Crystal record: ZnNiF5 (P21/c)

The starting structure is Materials Project mp-1343278.

VASP relaxed the atoms and the lattice in PBE+U, with PBE PAW potentials (F, Ni_pv, Zn), a 520 eV cutoff, Gaussian smearing of 0.05 eV, U = 6.2 eV on Ni d and 5×3×3 k-points along the computed cell's own vectors. r2SCAN was run once at that geometry, with no U, from the same starting spins. The spins are collinear and spin–orbit coupling is left out, so no moment has an orbital part. An atom's moment is the part within a sphere round it, so the atoms' moments needn't add up to the cell's. In a test, such moments on V to Ni lay typically 0.2 to 0.4 μB from measured ordered moments. In a test, a search of spin orders like the one below ended with antiparallel spins for three in four known antiferromagnets, and with parallel ones for seven in eight ferromagnets.

Computing times, on virtual CPUs of a shared server
Method | k-points | Work | Runs | Total CPU time
PBE+U (VASP) | 5×3×3 | 1 cell of 28 atoms, relaxed | 17 | 38 h
r2SCAN (VASP) | 5×3×3 | 1 cell of 28 atoms, fixed geometry | 1 | 23 h
A total includes any relaxation, mostly from another method's geometry, and further runs for band edges, spin states, other properties or references, whose cells and meshes can differ.

The PBE+U formation energy is against the pure elements, each relaxed by the same method but with no U on Ni. It includes the fitted corrections of Wang et al. (2021) that the Materials Project uses: −0.462 eV for each F and −2.541 eV for each Ni. In a test on known compounds, such values lay typically 0.05 eV per atom from measured enthalpies, and over 0.18 in one case of ten. It doesn't show whether the crystal is stable against other compounds.

The crystal is monoclinic (P21/c). Its 28-atom cell in fractional coordinates:
a, b, c = 5.067, 9.643, 7.457 Å; α, β, γ = 90°, 110.03°, 90°
F 0.5856 0.8808 0.5921
F 0.4144 0.3808 0.9079
F 0.4144 0.1192 0.4079
F 0.5856 0.6192 0.0921
F 0.6451 0.61 0.5099
F 0.3549 0.11 0.9901
F 0.3549 0.39 0.4901
F 0.6451 0.89 0.0099
F 0.8736 0.4041 0.7683
F 0.1264 0.9041 0.7317
F 0.1264 0.5959 0.2317
F 0.8736 0.0959 0.2683
F 0.7934 0.1419 0.8427
F 0.2066 0.6419 0.6573
F 0.2066 0.8581 0.1573
F 0.7934 0.3581 0.3427
F 0.8502 0.6806 0.8593
F 0.1498 0.1806 0.6407
F 0.1498 0.3194 0.1407
F 0.8502 0.8194 0.3593
Ni 0.8933 0.7569 0.6215
Ni 0.1067 0.2569 0.8785
Ni 0.1067 0.2431 0.3785
Ni 0.8933 0.7431 0.1215
Zn 0.4695 0.0148 0.7597
Zn 0.5305 0.5148 0.7403
Zn 0.5305 0.9852 0.2403
Zn 0.4695 0.4852 0.2597

Spin moments in μB, in the same order of atoms:
PBE+U: 0.11 −0.11 0.11 −0.11 0.11 −0.11 0.11 −0.11 −0.13 0.13 −0.13 0.13 −0.12 0.12 −0.12 0.12 0.00 0.00 0.00 0.00 2.30 −2.30 2.30 −2.30 0.00 0.00 0.00 0.00
r2SCAN: 0.13 −0.13 0.13 −0.13 0.12 −0.12 0.12 −0.12 −0.15 0.15 −0.15 0.15 −0.14 0.14 −0.14 0.14 0.00 0.00 0.00 0.00 2.18 −2.18 2.18 −2.18 0.00 0.00 0.00 0.00

Net spin moment of the 28-atom cell: PBE+U gives 0.00 μB, r2SCAN gives 0.00 μB
Formation energy: PBE+U gives −2.164 eV/atom
Volume: PBE+U gives 12.23 Å³ per atom

In PBE+U the state given has antiparallel spins that cancel, and a gap at the computed k-points. Its spins started with sizes of 3 μB on Ni. The crystal was first relaxed from a start with parallel spins, and two other patterns of signs were then tried at that geometry. The lower lay 19 meV per atom of Ni below the first state, so it was relaxed in its turn and is the one given. The first had parallel spins, with a net moment of 12.00 μB for this cell. An order that wasn't tried may lie lower. The same was done from low starting moments on Ni, which ended 7 meV per atom higher, with up to 1.1 μB on Ni. The relaxation kept the symmetry of the atoms and their starting spins. Any distortions of under 0.02 Å were then averaged out.